Relaxed structures: Sc4Zn3Al

One point defect at a time was put into Sc4Zn3Al: Zn-on-Sc antisite (8-fold site); Sc vacancy (14-fold site); Sc-on-Zn antisite (site 1 of 2). The perfect cell has 32 atoms. Its lattice was held, and the atoms relaxed.

Sc4Zn3Al (R-3m), relaxed in PBEsol:
{"group": "R-3m", "cell": {"a": 4.688, "c": 22.976}, "sites": [["Al", "3b", 0, 0, 0.5], ["Sc", "6c", 0, 0, 0.1228], ["Sc", "6c", 0, 0, 0.3729], ["Zn", "3a", 0, 0, 0], ["Zn", "6c", 0, 0, 0.2479]]}

Sc4Zn3Al (R-3m), relaxed in r2SCAN+D3(BJ):
{"group": "R-3m", "cell": {"a": 4.696, "c": 23.012}, "sites": [["Al", "3b", 0, 0, 0.5], ["Sc", "6c", 0, 0, 0.1226], ["Sc", "6c", 0, 0, 0.3728], ["Zn", "3a", 0, 0, 0], ["Zn", "6c", 0, 0, 0.2477]]}

A neutral Zn-on-Sc antisite (8-fold site) in Sc4Zn3Al (R-3m), 32-atom cell, relaxed in r2SCAN:
{"group": "R3m", "cell": {"a": 9.457, "c": 23.176}, "sites": [["Al", "3a", 0, 0, 0.5015], ["Al", "9b", 0.1731, 0.3462, 0.8315], ["Sc", "3a", 0, 0, 0.3737], ["Sc", "3a", 0, 0, 0.628], ["Sc", "3a", 0, 0, 0.8781], ["Sc", "9b", 0.0021, 0.5011, 0.8764], ["Sc", "9b", 0.1686, 0.3371, 0.457], ["Sc", "9b", 0.1694, 0.3387, 0.9592], ["Sc", "9b", 0.1716, 0.3432, 0.7074], ["Zn", "3a", 0, 0, 0.0008], ["Zn", "3a", 0, 0, 0.1198], ["Zn", "3a", 0, 0, 0.2418], ["Zn", "3a", 0, 0, 0.7496], ["Zn", "9b", 0.0057, 0.5028, 0.2496], ["Zn", "9b", 0.0076, 0.5038, 0.7539], ["Zn", "9b", 0.1699, 0.3398, 0.3336]]}

A neutral Zn-on-Sc antisite (8-fold site) in Sc4Zn3Al (R-3m), 32-atom cell, relaxed in PBEsol:
{"group": "R3m", "cell": {"a": 9.376, "c": 22.976}, "sites": [["Al", "3a", 0, 0, 0.5014], ["Al", "9b", 0.1725, 0.345, 0.8318], ["Sc", "3a", 0, 0, 0.3736], ["Sc", "3a", 0, 0, 0.6278], ["Sc", "3a", 0, 0, 0.8779], ["Sc", "9b", 0.0025, 0.5013, 0.8763], ["Sc", "9b", 0.1684, 0.3368, 0.457], ["Sc", "9b", 0.1693, 0.3385, 0.9593], ["Sc", "9b", 0.1715, 0.343, 0.7077], ["Zn", "3a", 0, 0, 0.0004], ["Zn", "3a", 0, 0, 0.1196], ["Zn", "3a", 0, 0, 0.2423], ["Zn", "3a", 0, 0, 0.7497], ["Zn", "9b", 0.0052, 0.5026, 0.2496], ["Zn", "9b", 0.0065, 0.5033, 0.7538], ["Zn", "9b", 0.1698, 0.3396, 0.3336]]}

A neutral Zn-on-Sc antisite (8-fold site) in Sc4Zn3Al (R-3m), 32-atom cell, relaxed in r2SCAN+D3(BJ):
{"group": "R3m", "cell": {"a": 9.391, "c": 23.012}, "sites": [["Al", "3a", 0, 0, 0.4984], ["Al", "9b", 0.0126, 0.5063, 0.5018], ["Sc", "3a", 0, 0, 0.1218], ["Sc", "3a", 0, 0, 0.372], ["Sc", "3a", 0, 0, 0.6264], ["Sc", "9b", 0.0036, 0.5018, 0.8764], ["Sc", "9b", 0.0053, 0.5027, 0.374], ["Sc", "9b", 0.0098, 0.5049, 0.6259], ["Sc", "9b", 0.1678, 0.3357, 0.4569], ["Zn", "3a", 0, 0, 0.2502], ["Zn", "3a", 0, 0, 0.7582], ["Zn", "3a", 0, 0, 0.8799], ["Zn", "3a", 0, 0, 0.999], ["Zn", "9b", 0.0064, 0.5032, 0.9997], ["Zn", "9b", 0.1695, 0.3391, 0.0839], ["Zn", "9b", 0.1706, 0.3412, 0.5793]]}

A neutral Sc vacancy (14-fold site) in Sc4Zn3Al (R-3m), 32-atom cell, relaxed in r2SCAN:
{"group": "R3m", "cell": {"a": 9.457, "c": 23.176}, "sites": [["Al", "3a", 0, 0, 0.4883], ["Al", "9b", 0.1687, 0.3374, 0.8355], ["Sc", "3a", 0, 0, 0.1203], ["Sc", "3a", 0, 0, 0.6252], ["Sc", "3a", 0, 0, 0.8757], ["Sc", "9b", 0.1696, 0.3391, 0.456], ["Sc", "9b", 0.1698, 0.3396, 0.7072], ["Sc", "9b", 0.1724, 0.3448, 0.2103], ["Sc", "9b", 0.1747, 0.3495, 0.9633], ["Zn", "3a", 0, 0, 0.2432], ["Zn", "3a", 0, 0, 0.7482], ["Zn", "3a", 0, 0, 0.9946], ["Zn", "9b", 0.1684, 0.3369, 0.3353], ["Zn", "9b", 0.1712, 0.3423, 0.5832], ["Zn", "9b", 0.1749, 0.3498, 0.0863]]}

A neutral Sc vacancy (14-fold site) in Sc4Zn3Al (R-3m), 32-atom cell, relaxed in PBEsol:
{"group": "R3m", "cell": {"a": 9.376, "c": 22.976}, "sites": [["Al", "3a", 0, 0, 0.9869], ["Al", "9b", 0.1693, 0.3386, 0.3357], ["Sc", "3a", 0, 0, 0.1248], ["Sc", "3a", 0, 0, 0.3751], ["Sc", "3a", 0, 0, 0.6197], ["Sc", "9b", 0.1698, 0.3397, 0.2075], ["Sc", "9b", 0.1702, 0.3404, 0.9566], ["Sc", "9b", 0.1728, 0.3456, 0.7103], ["Sc", "9b", 0.1743, 0.3486, 0.4631], ["Zn", "3a", 0, 0, 0.2476], ["Zn", "3a", 0, 0, 0.494], ["Zn", "3a", 0, 0, 0.7426], ["Zn", "9b", 0.1684, 0.3368, 0.8358], ["Zn", "9b", 0.1715, 0.3431, 0.0836], ["Zn", "9b", 0.1756, 0.3513, 0.5862]]}

A neutral Sc vacancy (14-fold site) in Sc4Zn3Al (R-3m), 32-atom cell, relaxed in r2SCAN+D3(BJ):
{"group": "R3m", "cell": {"a": 9.391, "c": 23.012}, "sites": [["Al", "3a", 0, 0, 0.0126], ["Al", "9b", 0.0046, 0.5023, 0.9977], ["Sc", "3a", 0, 0, 0.3799], ["Sc", "3a", 0, 0, 0.6245], ["Sc", "3a", 0, 0, 0.8749], ["Sc", "9b", 0.0065, 0.5032, 0.3772], ["Sc", "9b", 0.0067, 0.5033, 0.1261], ["Sc", "9b", 0.0122, 0.5061, 0.623], ["Sc", "9b", 0.0166, 0.5083, 0.87], ["Zn", "3a", 0, 0, 0.257], ["Zn", "3a", 0, 0, 0.5057], ["Zn", "3a", 0, 0, 0.752], ["Zn", "9b", 0.0028, 0.5014, 0.4977], ["Zn", "9b", 0.0096, 0.5048, 0.2501], ["Zn", "9b", 0.0179, 0.509, 0.7471]]}

A neutral Sc-on-Zn antisite (site 1 of 2) in Sc4Zn3Al (R-3m), 32-atom cell, relaxed in r2SCAN:
{"group": "R-3m", "cell": {"a": 9.457, "c": 23.176}, "sites": [["Al", "3b", 0, 0, 0.5], ["Al", "9d", 0, 0.5, 0.5], ["Sc", "3a", 0, 0, 0], ["Sc", "6c", 0, 0, 0.128], ["Sc", "6c", 0, 0, 0.3754], ["Sc", "18h", 0.0059, 0.5029, 0.124], ["Sc", "18h", 0.0151, 0.5076, 0.3746], ["Zn", "6c", 0, 0, 0.2477], ["Zn", "9e", 0, 0.5, 0], ["Zn", "18h", 0.0183, 0.5092, 0.7473]]}

A neutral Sc-on-Zn antisite (site 1 of 2) in Sc4Zn3Al (R-3m), 32-atom cell, relaxed in PBEsol:
{"group": "R-3m", "cell": {"a": 9.376, "c": 22.976}, "sites": [["Al", "3b", 0, 0, 0.5], ["Al", "9d", 0, 0.5, 0.5], ["Sc", "3a", 0, 0, 0], ["Sc", "6c", 0, 0, 0.1276], ["Sc", "6c", 0, 0, 0.3752], ["Sc", "18h", 0.0048, 0.5024, 0.1239], ["Sc", "18h", 0.013, 0.5065, 0.3743], ["Zn", "6c", 0, 0, 0.2478], ["Zn", "9e", 0, 0.5, 0], ["Zn", "18h", 0.0152, 0.5076, 0.7484]]}

A neutral Sc-on-Zn antisite (site 1 of 2) in Sc4Zn3Al (R-3m), 32-atom cell, relaxed in r2SCAN+D3(BJ):
{"group": "R-3m", "cell": {"a": 9.391, "c": 23.012}, "sites": [["Al", "3b", 0, 0, 0.5], ["Al", "9d", 0, 0.5, 0.5], ["Sc", "3a", 0, 0, 0], ["Sc", "6c", 0, 0, 0.1278], ["Sc", "6c", 0, 0, 0.3754], ["Sc", "18h", 0.0059, 0.503, 0.124], ["Sc", "18h", 0.0151, 0.5075, 0.3745], ["Zn", "6c", 0, 0, 0.2475], ["Zn", "9e", 0, 0.5, 0], ["Zn", "18h", 0.0177, 0.5089, 0.7476]]}
